Relaxed structures: RuPd2NiGe2

In RuPd2NiGe2, every Ru atom was replaced by Mo or Pt. Each began in the structure of RuPd2NiGe2, and the atoms and the lattice relaxed within its symmetry.

RuPd2NiGe2 (P-4m2), relaxed in LAK (VASP):
{"group": "P-4m2", "cell": {"a": 3.772, "c": 6.453}, "sites": [["Ge", "2g", 0, 0.5, 0.7598], ["Ni", "1b", 0.5, 0.5, 0], ["Pd", "2g", 0, 0.5, 0.374], ["Ru", "1a", 0, 0, 0]]}

MoPd2NiGe2 (P-4m2), unstable to distortion according to a learned potential, relaxed in PBEsol (VASP):
{"group": "P-4m2", "cell": {"a": 3.596, "c": 6.762}, "sites": [["Ge", "2g", 0, 0.5, 0.7357], ["Mo", "1a", 0, 0, 0], ["Ni", "1b", 0.5, 0.5, 0], ["Pd", "2g", 0, 0.5, 0.3729]]}

PtPd2NiGe2 (P-4m2), relaxed in LAK (VASP):
{"group": "P-4m2", "cell": {"a": 3.785, "c": 6.483}, "sites": [["Ge", "2g", 0, 0.5, 0.75], ["Ni", "1b", 0.5, 0.5, 0], ["Pd", "2g", 0, 0.5, 0.3684], ["Pt", "1a", 0, 0, 0]]}
